Relaxed structures: In3GaN4

One point defect at a time was put into In3GaN4: N vacancy (next to 3 Ga and 3 In); Ga-on-In antisite (site 2 of 2). The perfect cell has 32 atoms. Its lattice was held, and the atoms relaxed.

In3GaN4 (R-3m), relaxed in optPBE-vdW (VASP):
{"group": "R-3m", "cell": {"a": 3.265, "c": 32.073}, "sites": [["Ga", "3a", 0, 0, 0], ["In", "3b", 0, 0, 0.5], ["In", "6c", 0, 0, 0.2527], ["N", "6c", 0, 0, 0.1237], ["N", "6c", 0, 0, 0.37]]}

A neutral N vacancy (next to 3 Ga and 3 In) in In3GaN4 (R-3m), 32-atom cell, relaxed in r2SCAN (VASP):
{"group": "R3m", "cell": {"a": 6.444, "c": 31.653}, "sites": [["Ga", "3a", 0, 0, 0.9996], ["Ga", "9b", 0.0179, 0.509, 0.0014], ["In", "3a", 0, 0, 0.2515], ["In", "3a", 0, 0, 0.5], ["In", "3a", 0, 0, 0.7466], ["In", "9b", 0.0022, 0.5011, 0.7483], ["In", "9b", 0.0029, 0.5015, 0.5004], ["In", "9b", 0.0083, 0.5042, 0.2537], ["N", "3a", 0, 0, 0.1226], ["N", "3a", 0, 0, 0.3711], ["N", "3a", 0, 0, 0.878], ["N", "9b", 0.0023, 0.5011, 0.8751], ["N", "9b", 0.0046, 0.5023, 0.3681], ["N", "9b", 0.1673, 0.3346, 0.4565], ["N", "9b", 0.1688, 0.3377, 0.9633]]}

A neutral N vacancy (next to 3 Ga and 3 In) in In3GaN4 (R-3m), 32-atom cell, relaxed in PBEsol (VASP):
{"group": "R3m", "cell": {"a": 6.429, "c": 31.588}, "sites": [["Ga", "3a", 0, 0, 0.4996], ["Ga", "9b", 0.0171, 0.5086, 0.5014], ["In", "3a", 0, 0, 0], ["In", "3a", 0, 0, 0.2467], ["In", "3a", 0, 0, 0.7516], ["In", "9b", 0.0021, 0.5011, 0.2483], ["In", "9b", 0.003, 0.5015, 0.0004], ["In", "9b", 0.0081, 0.504, 0.7537], ["N", "3a", 0, 0, 0.3782], ["N", "3a", 0, 0, 0.6226], ["N", "3a", 0, 0, 0.8711], ["N", "9b", 0.0022, 0.5011, 0.3751], ["N", "9b", 0.005, 0.5025, 0.8679], ["N", "9b", 0.1674, 0.3347, 0.9566], ["N", "9b", 0.1689, 0.3379, 0.4634]]}

A neutral N vacancy (next to 3 Ga and 3 In) in In3GaN4 (R-3m), 32-atom cell, relaxed in optPBE-vdW (VASP):
{"group": "R3m", "cell": {"a": 6.53, "c": 32.073}, "sites": [["Ga", "3a", 0, 0, 0.9997], ["Ga", "9b", 0.0186, 0.5093, 0.0017], ["In", "3a", 0, 0, 0.2515], ["In", "3a", 0, 0, 0.5], ["In", "3a", 0, 0, 0.7467], ["In", "9b", 0.0021, 0.501, 0.7485], ["In", "9b", 0.0032, 0.5016, 0.5004], ["In", "9b", 0.008, 0.504, 0.2535], ["N", "3a", 0, 0, 0.1223], ["N", "3a", 0, 0, 0.3713], ["N", "3a", 0, 0, 0.8782], ["N", "9b", 0.0029, 0.5014, 0.8748], ["N", "9b", 0.0054, 0.5027, 0.3679], ["N", "9b", 0.1674, 0.3348, 0.4565], ["N", "9b", 0.1692, 0.3385, 0.9634]]}

A neutral Ga-on-In antisite (site 2 of 2) in In3GaN4 (R-3m), 32-atom cell, relaxed in r2SCAN (VASP):
{"group": "R-3m", "cell": {"a": 6.444, "c": 31.653}, "sites": [["Ga", "3a", 0, 0, 0], ["Ga", "3b", 0, 0, 0.5], ["Ga", "9e", 0, 0.5, 0], ["In", "6c", 0, 0, 0.2523], ["In", "9d", 0, 0.5, 0.5], ["In", "18h", 0.0017, 0.5008, 0.252], ["N", "6c", 0, 0, 0.1232], ["N", "6c", 0, 0, 0.3703], ["N", "18h", 0.0014, 0.5007, 0.3703], ["N", "18h", 0.0107, 0.5053, 0.1255]]}

A neutral Ga-on-In antisite (site 2 of 2) in In3GaN4 (R-3m), 32-atom cell, relaxed in PBEsol (VASP):
{"group": "R-3m", "cell": {"a": 6.429, "c": 31.588}, "sites": [["Ga", "3a", 0, 0, 0], ["Ga", "3b", 0, 0, 0.5], ["Ga", "9d", 0, 0.5, 0.5], ["In", "6c", 0, 0, 0.2478], ["In", "9e", 0, 0.5, 0], ["In", "18h", 0.0017, 0.5009, 0.752], ["N", "6c", 0, 0, 0.1295], ["N", "6c", 0, 0, 0.377], ["N", "18h", 0.002, 0.501, 0.8701], ["N", "18h", 0.0107, 0.5054, 0.6257]]}

A neutral Ga-on-In antisite (site 2 of 2) in In3GaN4 (R-3m), 32-atom cell, relaxed in optPBE-vdW (VASP):
{"group": "R-3m", "cell": {"a": 6.53, "c": 32.073}, "sites": [["Ga", "3a", 0, 0, 0], ["Ga", "3b", 0, 0, 0.5], ["Ga", "9e", 0, 0.5, 0], ["In", "6c", 0, 0, 0.2523], ["In", "9d", 0, 0.5, 0.5], ["In", "18h", 0.0019, 0.5009, 0.2519], ["N", "6c", 0, 0, 0.1225], ["N", "6c", 0, 0, 0.3712], ["N", "18h", 0.0029, 0.5015, 0.3699], ["N", "18h", 0.0101, 0.505, 0.1259]]}
